Relaxed structures: Sc4Ru2GaSn

In Sc4Ru2GaSn, one Sn atom in 4 was replaced by As or Pb. All runs used one cell of 32 atoms, in which the atoms and the lattice relaxed.

Sc4Ru2GaSn (R-3m), relaxed in r2SCAN+SOC:
{"group": "R-3m", "cell": {"a": 4.68, "c": 23.022}, "sites": [["Ga", "3a", 0, 0, 0], ["Ru", "6c", 0, 0, 0.2499], ["Sc", "6c", 0, 0, 0.121], ["Sc", "6c", 0, 0, 0.3717], ["Sn", "3b", 0, 0, 0.5]]}

Sc4Ru2GaSn (R-3m), relaxed in HSE06:
{"group": "R-3m", "cell": {"a": 4.669, "c": 22.983}, "sites": [["Ga", "3a", 0, 0, 0], ["Ru", "6c", 0, 0, 0.2499], ["Sc", "6c", 0, 0, 0.1211], ["Sc", "6c", 0, 0, 0.3719], ["Sn", "3b", 0, 0, 0.5]]}

Sc4Ru2GaSn (R-3m), relaxed in HSE12s:
{"group": "R-3m", "cell": {"a": 4.668, "c": 22.964}, "sites": [["Ga", "3a", 0, 0, 0], ["Ru", "6c", 0, 0, 0.2498], ["Sc", "6c", 0, 0, 0.1212], ["Sc", "6c", 0, 0, 0.3719], ["Sn", "3b", 0, 0, 0.5]]}

As substituting for Sn in Sc4Ru2GaSn (R-3m), 1 in 4, relaxed in r2SCAN:
{"group": "R-3m", "cell": {"a": 9.318, "c": 22.96}, "sites": [["As", "3a", 0, 0, 0], ["Ga", "3b", 0, 0, 0.5], ["Ga", "9d", 0, 0.5, 0.5], ["Ru", "6c", 0, 0, 0.2501], ["Ru", "18h", 0.0043, 0.5022, 0.2489], ["Sc", "6c", 0, 0, 0.1265], ["Sc", "6c", 0, 0, 0.3785], ["Sc", "18h", 0.0018, 0.5009, 0.8722], ["Sc", "18h", 0.0092, 0.5046, 0.6221], ["Sn", "9e", 0, 0.5, 0]]}

As substituting for Sn in Sc4Ru2GaSn (R-3m), 1 in 4, relaxed in PBEsol:
{"group": "R-3m", "cell": {"a": 9.241, "c": 22.766}, "sites": [["As", "3a", 0, 0, 0], ["Ga", "3b", 0, 0, 0.5], ["Ga", "9d", 0, 0.5, 0.5], ["Ru", "6c", 0, 0, 0.2501], ["Ru", "18h", 0.0042, 0.5021, 0.249], ["Sc", "6c", 0, 0, 0.1264], ["Sc", "6c", 0, 0, 0.3784], ["Sc", "18h", 0.0019, 0.501, 0.8723], ["Sc", "18h", 0.0091, 0.5045, 0.6222], ["Sn", "9e", 0, 0.5, 0]]}

As substituting for Sn in Sc4Ru2GaSn (R-3m), 1 in 4, relaxed in r2SCAN+SOC:
{"group": "R-3m", "cell": {"a": 9.317, "c": 22.96}, "sites": [["As", "3b", 0, 0, 0.5], ["Ga", "3a", 0, 0, 0], ["Ga", "9e", 0, 0.5, 0], ["Ru", "6c", 0, 0, 0.2499], ["Ru", "18h", 0.0043, 0.5022, 0.7488], ["Sc", "6c", 0, 0, 0.1216], ["Sc", "6c", 0, 0, 0.3736], ["Sc", "18h", 0.0018, 0.5009, 0.3722], ["Sc", "18h", 0.0092, 0.5046, 0.1221], ["Sn", "9d", 0, 0.5, 0.5]]}

As substituting for Sn in Sc4Ru2GaSn (R-3m), 1 in 4, relaxed in HSE06:
{"group": "R-3m", "cell": {"a": 9.299, "c": 22.909}, "sites": [["As", "3b", 0, 0, 0.5], ["Ga", "3a", 0, 0, 0], ["Ga", "9e", 0, 0.5, 0], ["Ru", "6c", 0, 0, 0.2498], ["Ru", "18h", 0.0038, 0.5019, 0.749], ["Sc", "6c", 0, 0, 0.1218], ["Sc", "6c", 0, 0, 0.3736], ["Sc", "18h", 0.0018, 0.5009, 0.3723], ["Sc", "18h", 0.0087, 0.5044, 0.1222], ["Sn", "9d", 0, 0.5, 0.5]]}

As substituting for Sn in Sc4Ru2GaSn (R-3m), 1 in 4, relaxed in HSE12s:
{"group": "R-3m", "cell": {"a": 9.297, "c": 22.894}, "sites": [["As", "3b", 0, 0, 0.5], ["Ga", "3a", 0, 0, 0], ["Ga", "9e", 0, 0.5, 0], ["Ru", "6c", 0, 0, 0.2497], ["Ru", "18h", 0.0041, 0.502, 0.7489], ["Sc", "6c", 0, 0, 0.1218], ["Sc", "6c", 0, 0, 0.3736], ["Sc", "18h", 0.0018, 0.5009, 0.3723], ["Sc", "18h", 0.0089, 0.5044, 0.1223], ["Sn", "9d", 0, 0.5, 0.5]]}

Pb substituting for Sn in Sc4Ru2GaSn (R-3m), 1 in 4, relaxed in r2SCAN:
{"group": "R-3m", "cell": {"a": 9.369, "c": 23.086}, "sites": [["Ga", "3a", 0, 0, 0], ["Ga", "9e", 0, 0.5, 0], ["Pb", "3b", 0, 0, 0.5], ["Ru", "6c", 0, 0, 0.25], ["Ru", "18h", 0.0022, 0.5011, 0.7494], ["Sc", "6c", 0, 0, 0.1209], ["Sc", "6c", 0, 0, 0.371], ["Sc", "18h", 0.0004, 0.5002, 0.6282], ["Sc", "18h", 0.0019, 0.5009, 0.8795], ["Sn", "9d", 0, 0.5, 0.5]]}

Pb substituting for Sn in Sc4Ru2GaSn (R-3m), 1 in 4, relaxed in PBEsol:
{"group": "R-3m", "cell": {"a": 9.293, "c": 22.884}, "sites": [["Ga", "3b", 0, 0, 0.5], ["Ga", "9d", 0, 0.5, 0.5], ["Pb", "3a", 0, 0, 0], ["Ru", "6c", 0, 0, 0.2501], ["Ru", "18h", 0.0023, 0.5011, 0.2495], ["Sc", "6c", 0, 0, 0.129], ["Sc", "6c", 0, 0, 0.379], ["Sc", "18h", 0.0004, 0.5002, 0.1282], ["Sc", "18h", 0.0019, 0.5009, 0.3794], ["Sn", "9e", 0, 0.5, 0]]}

Pb substituting for Sn in Sc4Ru2GaSn (R-3m), 1 in 4, relaxed in r2SCAN+SOC:
{"group": "R-3m", "cell": {"a": 9.366, "c": 23.085}, "sites": [["Ga", "3a", 0, 0, 0], ["Ga", "9e", 0, 0.5, 0], ["Pb", "3b", 0, 0, 0.5], ["Ru", "6c", 0, 0, 0.25], ["Ru", "18h", 0.0023, 0.5012, 0.7494], ["Sc", "6c", 0, 0, 0.1209], ["Sc", "6c", 0, 0, 0.3711], ["Sc", "18h", 0.0003, 0.5002, 0.6282], ["Sc", "18h", 0.0016, 0.5008, 0.8794], ["Sn", "9d", 0, 0.5, 0.5]]}

Pb substituting for Sn in Sc4Ru2GaSn (R-3m), 1 in 4, relaxed in HSE06:
{"group": "R-3m", "cell": {"a": 9.347, "c": 23.043}, "sites": [["Ga", "3b", 0, 0, 0.5], ["Ga", "9d", 0, 0.5, 0.5], ["Pb", "3a", 0, 0, 0], ["Ru", "6c", 0, 0, 0.2501], ["Ru", "18h", 0.0018, 0.5009, 0.2496], ["Sc", "6c", 0, 0, 0.1289], ["Sc", "6c", 0, 0, 0.3789], ["Sc", "18h", 0.0002, 0.5001, 0.1281], ["Sc", "18h", 0.0021, 0.5011, 0.3793], ["Sn", "9e", 0, 0.5, 0]]}

Pb substituting for Sn in Sc4Ru2GaSn (R-3m), 1 in 4, relaxed in HSE12s:
{"group": "R-3m", "cell": {"a": 9.346, "c": 23.022}, "sites": [["Ga", "3b", 0, 0, 0.5], ["Ga", "9d", 0, 0.5, 0.5], ["Pb", "3a", 0, 0, 0], ["Ru", "6c", 0, 0, 0.2501], ["Ru", "18h", 0.0018, 0.5009, 0.2496], ["Sc", "6c", 0, 0, 0.1289], ["Sc", "6c", 0, 0, 0.3788], ["Sc", "18h", 0.0002, 0.5001, 0.1281], ["Sc", "18h", 0.0022, 0.5011, 0.3793], ["Sn", "9e", 0, 0.5, 0]]}
